Relaxed structures: BiSbSTe2

In strained BiSbSTe2, one Te atom in 14 (next to 3 Bi and 3 S) was replaced by P or As. All runs used one cell of 35 atoms, in which the atoms and the lattice normal to the strained plane relaxed.

BiSbSTe2 (R3m), under +1% of biaxial strain in the (0001) plane, relaxed in PBE+D3(BJ) (VASP) (doubtful: the k-mesh, or the interpolation on it, may be too coarse):
{"group": "R3m", "cell": {"a": 4.239, "c": 28.865}, "sites": [["Bi", "3a", 0, 0, 0.5984], ["S", "3a", 0, 0, 0.7838], ["Sb", "3a", 0, 0, 0.4076], ["Te", "3a", 0, 0, 0.0073], ["Te", "3a", 0, 0, 0.2029]]}

BiSbSTe2 (R3m), under +1% of biaxial strain in the (0001) plane, relaxed in r2SCAN+D4 (VASP) (doubtful: the k-mesh, or the interpolation on it, may be too coarse):
{"group": "R3m", "cell": {"a": 4.239, "c": 30.014}, "sites": [["Bi", "3a", 0, 0, 0.6007], ["S", "3a", 0, 0, 0.7794], ["Sb", "3a", 0, 0, 0.4055], ["Te", "3a", 0, 0, 0.0066], ["Te", "3a", 0, 0, 0.2078]]}

BiSbSTe2 (R3m), under +1% of biaxial strain in the (0001) plane, relaxed in PBE+D3 (CP2K) (doubtful: the k-mesh, or the interpolation on it, may be too coarse):
{"group": "R3m", "cell": {"a": 4.239, "c": 29.603}, "sites": [["Bi", "3a", 0, 0, 0.5987], ["S", "3a", 0, 0, 0.7835], ["Sb", "3a", 0, 0, 0.4067], ["Te", "3a", 0, 0, 0.0069], ["Te", "3a", 0, 0, 0.2042]]}

P substituting for Te (next to 3 Bi and 3 S) in BiSbSTe2 (R3m), under +1% of biaxial strain in the (0001) plane, 1 in 14, relaxed in PBE+D3(BJ) (VASP) (doubtful: the k-mesh, or the interpolation on it, may be too coarse):
{"group": "R3", "cell": {"a": 11.214, "c": 28.557}, "sites": [["Bi", "3a", 0, 0, 0.8849], ["Bi", "9b", 0.0443, 0.2204, 0.5435], ["Bi", "9b", 0.145, 0.7178, 0.885], ["P", "3a", 0, 0, 0.491], ["S", "3a", 0, 0, 0.0707], ["S", "9b", 0.0367, 0.2223, 0.7381], ["S", "9b", 0.1438, 0.7137, 0.0719], ["Sb", "3a", 0, 0, 0.6954], ["Sb", "9b", 0.0593, 0.2448, 0.3611], ["Sb", "9b", 0.1347, 0.6992, 0.6928], ["Te", "3a", 0, 0, 0.2942], ["Te", "9b", 0.0439, 0.2385, 0.961], ["Te", "9b", 0.0509, 0.2393, 0.1539], ["Te", "9b", 0.1393, 0.7144, 0.2927], ["Te", "9b", 0.1405, 0.7111, 0.488]]}

P substituting for Te (next to 3 Bi and 3 S) in BiSbSTe2 (R3m), under +1% of biaxial strain in the (0001) plane, 1 in 14, relaxed in r2SCAN+D4 (VASP) (doubtful: the k-mesh, or the interpolation on it, may be too coarse):
{"group": "R3", "cell": {"a": 11.214, "c": 30.243}, "sites": [["Bi", "3a", 0, 0, 0.8901], ["Bi", "9b", 0.0411, 0.2208, 0.5432], ["Bi", "9b", 0.1473, 0.7168, 0.8898], ["P", "3a", 0, 0, 0.4948], ["S", "3a", 0, 0, 0.0642], ["S", "9b", 0.0162, 0.2051, 0.7353], ["S", "9b", 0.1228, 0.7105, 0.0674], ["Sb", "3a", 0, 0, 0.6949], ["Sb", "9b", 0.0686, 0.4915, 0.026], ["Sb", "9b", 0.1359, 0.6901, 0.688], ["Te", "3a", 0, 0, 0.2905], ["Te", "9b", 0.0463, 0.2421, 0.9594], ["Te", "9b", 0.0507, 0.2364, 0.1595], ["Te", "9b", 0.1369, 0.7093, 0.2913], ["Te", "9b", 0.1412, 0.7103, 0.4952]]}

P substituting for Te (next to 3 Bi and 3 S) in BiSbSTe2 (R3m), under +1% of biaxial strain in the (0001) plane, 1 in 14, relaxed in PBE+D3 (CP2K) (doubtful: the k-mesh, or the interpolation on it, may be too coarse):
{"group": "R3", "cell": {"a": 11.214, "c": 29.287}, "sites": [["Bi", "3a", 0, 0, 0.8842], ["Bi", "9b", 0.0443, 0.221, 0.5437], ["Bi", "9b", 0.1453, 0.7182, 0.8853], ["P", "3a", 0, 0, 0.4921], ["S", "3a", 0, 0, 0.0709], ["S", "9b", 0.036, 0.223, 0.7383], ["S", "9b", 0.1435, 0.7146, 0.0715], ["Sb", "3a", 0, 0, 0.6951], ["Sb", "9b", 0.0584, 0.2451, 0.3601], ["Sb", "9b", 0.1347, 0.6993, 0.6919], ["Te", "3a", 0, 0, 0.2936], ["Te", "9b", 0.0444, 0.238, 0.9607], ["Te", "9b", 0.0514, 0.2391, 0.1552], ["Te", "9b", 0.1398, 0.7142, 0.2926], ["Te", "9b", 0.1401, 0.7116, 0.4888]]}

As substituting for Te (next to 3 Bi and 3 S) in BiSbSTe2 (R3m), under +1% of biaxial strain in the (0001) plane, 1 in 14, relaxed in PBE+D3(BJ) (VASP) (doubtful: the k-mesh, or the interpolation on it, may be too coarse):
{"group": "R3", "cell": {"a": 11.214, "c": 28.598}, "sites": [["As", "3a", 0, 0, 0.4863], ["Bi", "3a", 0, 0, 0.8854], ["Bi", "9b", 0.0448, 0.2239, 0.5433], ["Bi", "9b", 0.1445, 0.7167, 0.8855], ["S", "3a", 0, 0, 0.0707], ["S", "9b", 0.0359, 0.2215, 0.7382], ["S", "9b", 0.1429, 0.7133, 0.0719], ["Sb", "3a", 0, 0, 0.6956], ["Sb", "9b", 0.0611, 0.2464, 0.361], ["Sb", "9b", 0.1348, 0.6991, 0.6929], ["Te", "3a", 0, 0, 0.2944], ["Te", "9b", 0.0445, 0.2386, 0.9612], ["Te", "9b", 0.0494, 0.2376, 0.1541], ["Te", "9b", 0.1397, 0.7139, 0.2927], ["Te", "9b", 0.1407, 0.7101, 0.4884]]}

As substituting for Te (next to 3 Bi and 3 S) in BiSbSTe2 (R3m), under +1% of biaxial strain in the (0001) plane, 1 in 14, relaxed in r2SCAN+D4 (VASP) (doubtful: the k-mesh, or the interpolation on it, may be too coarse):
{"group": "R3", "cell": {"a": 11.214, "c": 30.26}, "sites": [["As", "3a", 0, 0, 0.4902], ["Bi", "3a", 0, 0, 0.8905], ["Bi", "9b", 0.0417, 0.224, 0.5428], ["Bi", "9b", 0.1465, 0.7155, 0.8902], ["S", "3a", 0, 0, 0.0642], ["S", "9b", 0.0167, 0.2056, 0.7354], ["S", "9b", 0.121, 0.7098, 0.0678], ["Sb", "3a", 0, 0, 0.6951], ["Sb", "9b", 0.0674, 0.4915, 0.0262], ["Sb", "9b", 0.1366, 0.6911, 0.6881], ["Te", "3a", 0, 0, 0.2906], ["Te", "9b", 0.0469, 0.2423, 0.9596], ["Te", "9b", 0.0489, 0.2343, 0.1596], ["Te", "9b", 0.1376, 0.709, 0.2914], ["Te", "9b", 0.1415, 0.7092, 0.4954]]}

As substituting for Te (next to 3 Bi and 3 S) in BiSbSTe2 (R3m), under +1% of biaxial strain in the (0001) plane, 1 in 14, relaxed in PBE+D3 (CP2K) (doubtful: the k-mesh, or the interpolation on it, may be too coarse):
{"group": "R3", "cell": {"a": 11.214, "c": 29.321}, "sites": [["As", "3a", 0, 0, 0.4878], ["Bi", "3a", 0, 0, 0.8846], ["Bi", "9b", 0.0449, 0.2238, 0.5434], ["Bi", "9b", 0.1445, 0.717, 0.8857], ["S", "3a", 0, 0, 0.0709], ["S", "9b", 0.0351, 0.2227, 0.7383], ["S", "9b", 0.1436, 0.7142, 0.0716], ["Sb", "3a", 0, 0, 0.6953], ["Sb", "9b", 0.0596, 0.2459, 0.3601], ["Sb", "9b", 0.1351, 0.6996, 0.692], ["Te", "3a", 0, 0, 0.2935], ["Te", "9b", 0.0447, 0.238, 0.961], ["Te", "9b", 0.05, 0.2375, 0.1555], ["Te", "9b", 0.1402, 0.7137, 0.2927], ["Te", "9b", 0.1404, 0.7106, 0.489]]}
